Relaxed structures: ScIn3S6

In ScIn3S6, every S atom was replaced by Se or Te. Each began in the structure of ScIn3S6, and the atoms and the lattice relaxed within its symmetry.

ScIn3Se6 (R3), relaxed in PBEsol:
{"group": "R3", "cell": {"a": 6.861, "c": 18.404}, "sites": [["In", "3a", 0, 0, 0.2068], ["In", "3a", 0, 0, 0.4969], ["In", "3a", 0, 0, 0.7038], ["Sc", "3a", 0, 0, 0.9996], ["Se", "9b", 0.0021, 0.7051, 0.0982], ["Se", "9b", 0.0099, 0.3078, 0.5992]]}

ScIn3Te6 (R3), relaxed in PBEsol:
{"group": "R3", "cell": {"a": 7.401, "c": 19.843}, "sites": [["In", "3a", 0, 0, 0.2076], ["In", "3a", 0, 0, 0.4965], ["In", "3a", 0, 0, 0.7034], ["Sc", "3a", 0, 0, 0.9995], ["Te", "9b", 0.0008, 0.7064, 0.098], ["Te", "9b", 0.0105, 0.3076, 0.5995]]}

ScIn3Se6 (R3), held on the lattice of ScIn3S6, relaxed in r2SCAN:
{"group": "R3", "cell": {"a": 6.57, "c": 17.694}, "sites": [["In", "3a", 0, 0, 0.2985], ["In", "3a", 0, 0, 0.5019], ["In", "3a", 0, 0, 0.7944], ["Sc", "3a", 0, 0, 0.9976], ["Se", "9b", 0.031, 0.6685, 0.5679], ["Se", "9b", 0.0312, 0.352, 0.0682]]}

ScIn3Se6 (R3), held on the lattice of ScIn3S6, relaxed in PBEsol:
{"group": "R3", "cell": {"a": 6.537, "c": 17.546}, "sites": [["In", "3a", 0, 0, 0.2968], ["In", "3a", 0, 0, 0.5052], ["In", "3a", 0, 0, 0.7907], ["Sc", "3a", 0, 0, 0.9994], ["Se", "9b", 0.0358, 0.6668, 0.5675], ["Se", "9b", 0.0367, 0.3544, 0.0686]]}
